Relaxed structures: Cd6S2Se3Te

In Cd6S2Se3Te, every Cd atom was replaced by Mg, Zn or Hg. Each began in the structure of Cd6S2Se3Te, and the atoms and the lattice relaxed within its symmetry.

Cd6S2Se3Te (P3m1), relaxed in r2SCAN+D4 (VASP):
{"group": "P3m1", "cell": {"a": 4.315, "c": 21.122}, "sites": [["Cd", "1a", 0, 0, 0.1557], ["Cd", "1a", 0, 0, 0.512], ["Cd", "1a", 0, 0, 0.8337], ["Cd", "1c", "2/3", "1/3", 0.3451], ["Cd", "1c", "2/3", "1/3", 0.666], ["Cd", "1c", "2/3", "1/3", 0.9877], ["S", "1a", 0, 0, 0.6325], ["S", "1a", 0, 0, 0.9542], ["Se", "1c", "2/3", "1/3", 0.1135], ["Se", "1c", "2/3", "1/3", 0.4701], ["Se", "1c", "2/3", "1/3", 0.7918], ["Te", "1a", 0, 0, 0.2892]]}

Cd6S2Se3Te (P3m1), relaxed in PBE (CP2K):
{"group": "P3m1", "cell": {"a": 4.39, "c": 21.571}, "sites": [["Cd", "1a", 0, 0, 0.1554], ["Cd", "1a", 0, 0, 0.5122], ["Cd", "1a", 0, 0, 0.8338], ["Cd", "1c", "2/3", "1/3", 0.3455], ["Cd", "1c", "2/3", "1/3", 0.6665], ["Cd", "1c", "2/3", "1/3", 0.988], ["S", "1a", 0, 0, 0.632], ["S", "1a", 0, 0, 0.954], ["Se", "1c", "2/3", "1/3", 0.1138], ["Se", "1c", "2/3", "1/3", 0.4696], ["Se", "1c", "2/3", "1/3", 0.7918], ["Te", "1a", 0, 0, 0.2893]]}

Zn6S2Se3Te (P3m1), relaxed in LDA (our DFT code):
{"group": "P3m1", "cell": {"a": 3.917, "c": 19.33}, "sites": [["S", "1a", 0, 0, 0.6314], ["S", "1a", 0, 0, 0.9534], ["Se", "1c", "2/3", "1/3", 0.1134], ["Se", "1c", "2/3", "1/3", 0.4695], ["Se", "1c", "2/3", "1/3", 0.7914], ["Te", "1a", 0, 0, 0.2896], ["Zn", "1a", 0, 0, 0.156], ["Zn", "1a", 0, 0, 0.5124], ["Zn", "1a", 0, 0, 0.8344], ["Zn", "1c", "2/3", "1/3", 0.3458], ["Zn", "1c", "2/3", "1/3", 0.6662], ["Zn", "1c", "2/3", "1/3", 0.9881]]}

Zn6S2Se3Te (P3m1), relaxed in PBE (CP2K):
{"group": "P3m1", "cell": {"a": 4.048, "c": 19.937}, "sites": [["S", "1a", 0, 0, 0.6315], ["S", "1a", 0, 0, 0.9531], ["Se", "1c", "2/3", "1/3", 0.1132], ["Se", "1c", "2/3", "1/3", 0.4699], ["Se", "1c", "2/3", "1/3", 0.7915], ["Te", "1a", 0, 0, 0.29], ["Zn", "1a", 0, 0, 0.1557], ["Zn", "1a", 0, 0, 0.5128], ["Zn", "1a", 0, 0, 0.8344], ["Zn", "1c", "2/3", "1/3", 0.3457], ["Zn", "1c", "2/3", "1/3", 0.6662], ["Zn", "1c", "2/3", "1/3", 0.9877]]}

Hg6S2Se3Te (P3m1), relaxed in r2SCAN+D4 (VASP):
{"group": "P3m1", "cell": {"a": 4.342, "c": 21.373}, "sites": [["Hg", "1a", 0, 0, 0.1569], ["Hg", "1a", 0, 0, 0.5118], ["Hg", "1a", 0, 0, 0.834], ["Hg", "1c", "2/3", "1/3", 0.345], ["Hg", "1c", "2/3", "1/3", 0.6661], ["Hg", "1c", "2/3", "1/3", 0.9881], ["S", "1a", 0, 0, 0.6317], ["S", "1a", 0, 0, 0.9544], ["Se", "1c", "2/3", "1/3", 0.114], ["Se", "1c", "2/3", "1/3", 0.4687], ["Se", "1c", "2/3", "1/3", 0.7915], ["Te", "1a", 0, 0, 0.2893]]}

Hg6S2Se3Te (P3m1), relaxed in PBE (CP2K):
{"group": "P3m1", "cell": {"a": 4.424, "c": 21.785}, "sites": [["Hg", "1a", 0, 0, 0.1566], ["Hg", "1a", 0, 0, 0.5118], ["Hg", "1a", 0, 0, 0.834], ["Hg", "1c", "2/3", "1/3", 0.3453], ["Hg", "1c", "2/3", "1/3", 0.6662], ["Hg", "1c", "2/3", "1/3", 0.9883], ["S", "1a", 0, 0, 0.6315], ["S", "1a", 0, 0, 0.9541], ["Se", "1c", "2/3", "1/3", 0.1142], ["Se", "1c", "2/3", "1/3", 0.4688], ["Se", "1c", "2/3", "1/3", 0.7915], ["Te", "1a", 0, 0, 0.2894]]}

Hg6S2Se3Te (P3m1), held on the lattice of Cd6S2Se3Te, relaxed in LDA (our DFT code):
{"group": "P3m1", "cell": {"a": 4.231, "c": 20.812}, "sites": [["Hg", "1a", 0, 0, 0.1567], ["Hg", "1a", 0, 0, 0.5122], ["Hg", "1a", 0, 0, 0.8341], ["Hg", "1c", "2/3", "1/3", 0.3455], ["Hg", "1c", "2/3", "1/3", 0.6657], ["Hg", "1c", "2/3", "1/3", 0.9874], ["S", "1a", 0, 0, 0.6324], ["S", "1a", 0, 0, 0.9546], ["Se", "1c", "2/3", "1/3", 0.1136], ["Se", "1c", "2/3", "1/3", 0.4692], ["Se", "1c", "2/3", "1/3", 0.7915], ["Te", "1a", 0, 0, 0.2888]]}

Hg6S2Se3Te (P3m1), held on the lattice of Cd6S2Se3Te, relaxed in PBE (CP2K):
{"group": "P3m1", "cell": {"a": 4.389, "c": 21.571}, "sites": [["Hg", "1a", 0, 0, 0.1564], ["Hg", "1a", 0, 0, 0.5119], ["Hg", "1a", 0, 0, 0.8339], ["Hg", "1c", "2/3", "1/3", 0.3454], ["Hg", "1c", "2/3", "1/3", 0.6661], ["Hg", "1c", "2/3", "1/3", 0.988], ["S", "1a", 0, 0, 0.6319], ["S", "1a", 0, 0, 0.9543], ["Se", "1c", "2/3", "1/3", 0.114], ["Se", "1c", "2/3", "1/3", 0.469], ["Se", "1c", "2/3", "1/3", 0.7916], ["Te", "1a", 0, 0, 0.2891]]}
